Relaxed structures: In4AlP3Sb2

Hydrostatic pressure was applied to In4AlP3Sb2. The atoms and the lattice relaxed at each pressure.

In4AlP3Sb2 (Imm2), at 6 GPa, relaxed in HSE06:
{"group": "Imm2", "cell": {"a": 4.167, "b": 4.196, "c": 29.494}, "sites": [["Al", "2a", 0, 0, 0.0629], ["In", "2a", 0, 0, 0.2441], ["In", "2a", 0, 0, 0.4541], ["In", "2a", 0, 0, 0.65], ["In", "2a", 0, 0, 0.8384], ["P", "2b", 0, 0.5, 0.1973], ["P", "2b", 0, 0.5, 0.6024], ["P", "2b", 0, 0.5, 0.7915], ["Sb", "2b", 0, 0.5, 0.0124], ["Sb", "2b", 0, 0.5, 0.3967]]}

In4AlP3Sb2 (Imm2), at 6 GPa, relaxed in PBEsol:
{"group": "Imm2", "cell": {"a": 4.158, "b": 4.186, "c": 29.238}, "sites": [["Al", "2a", 0, 0, 0.0633], ["In", "2a", 0, 0, 0.244], ["In", "2a", 0, 0, 0.4541], ["In", "2a", 0, 0, 0.65], ["In", "2a", 0, 0, 0.8381], ["P", "2b", 0, 0.5, 0.1973], ["P", "2b", 0, 0.5, 0.6025], ["P", "2b", 0, 0.5, 0.7913], ["Sb", "2b", 0, 0.5, 0.0126], ["Sb", "2b", 0, 0.5, 0.3966]]}

In4AlP3Sb2 (Imm2), at 6 GPa, relaxed in r2SCAN:
{"group": "Imm2", "cell": {"a": 4.174, "b": 4.204, "c": 29.459}, "sites": [["Al", "2a", 0, 0, 0.0631], ["In", "2a", 0, 0, 0.244], ["In", "2a", 0, 0, 0.4541], ["In", "2a", 0, 0, 0.65], ["In", "2a", 0, 0, 0.8383], ["P", "2b", 0, 0.5, 0.1973], ["P", "2b", 0, 0.5, 0.6024], ["P", "2b", 0, 0.5, 0.7914], ["Sb", "2b", 0, 0.5, 0.0126], ["Sb", "2b", 0, 0.5, 0.3967]]}
